Cubic Gd4CoGa12 from first principles

The starting structure is that of Dy4NiGa12 (Im-3m), with Dy replaced by Gd, and Ni replaced by Co.

VASP relaxed the atoms and the lattice in PBE+U, with PBE PAW potentials (Co, Ga_d, Gd), a 520 eV cutoff, Gaussian smearing of 0.1 eV, U = 6 eV on Gd f and 4×4×4 k-points along the computed cell's own vectors. The spins are collinear and spin–orbit coupling is left out, so no moment has an orbital part. An atom's moment is the part within a sphere round it, so the atoms' moments needn't add up to the cell's. In a test, a search of spin orders like the one below ended with antiparallel spins for three in four known antiferromagnets, and with parallel ones for seven in eight ferromagnets.

Computing times, on virtual CPUs of a shared Intel Xeon server
Method | k-points | Work | Runs | Total CPU time
PBE+U (VASP) | 4×4×4 | 1 cell of 17 atoms, relaxed | 10 | 16 h
A total includes any relaxation, mostly from another method's geometry, and further runs for band edges, spin states, other properties or references, whose cells and meshes can differ.

The PBE+U formation energy is against the pure elements, each relaxed by the same method, and has no fitted corrections. In a test on known compounds, such values lay typically 0.05 eV per atom from measured enthalpies, and over 0.18 in one case of ten. It doesn't show whether the crystal is stable against other compounds.

The crystal is cubic (Im-3m). Its 17-atom cell in extended XYZ format, in Å:
17
Lattice="-4.3236 4.3236 4.3236 4.3236 -4.3236 4.3236 4.3236 4.3236 -4.3236" pbc="T T T"
Co 0 0 0
Ga 0 4.324 2.162
Ga 0 2.162 4.324
Ga 2.162 4.324 0
Ga 4.324 2.162 0
Ga 4.324 0 2.162
Ga 2.162 0 4.324
Ga 0 0 6.206
Ga 0 2.441 0
Ga 2.441 0 0
Ga 0 0 2.441
Ga 0 6.206 0
Ga 6.206 0 0
Gd 2.162 2.162 -2.162
Gd 2.162 -2.162 2.162
Gd -2.162 2.162 2.162
Gd 2.162 2.162 2.162

Spin moments in μB, in the same order of atoms:
PBE+U: 0.00 0.00 0.00 0.00 0.00 0.00 0.00 0.00 0.00 0.00 0.00 0.00 0.00 6.93 6.93 −6.93 −6.93

Property | Method and value
Net spin moment of the 17-atom cell | PBE+U gives 0.00 μB
Formation energy | PBE+U gives −0.534 eV/atom
Volume | PBE+U gives 19.02 Å³ per atom

In PBE+U the state given has antiparallel spins that cancel, and no gap or one of under 0.1 eV. Its spins started with sizes of 7 μB on Gd. The crystal was first relaxed from a start with the spin of Gd opposed to those of the 3d metals, and two other patterns of signs were then tried at that geometry. The lower lay 10 meV per atom of Gd below the first state, so it was relaxed in its turn and is the one given. The first had parallel spins, with a net moment of 28.53 μB for this cell. An order that wasn't tried may lie lower. The relaxation kept the symmetry of the atoms and their starting spins. Any distortions of under 0.02 Å were then averaged out.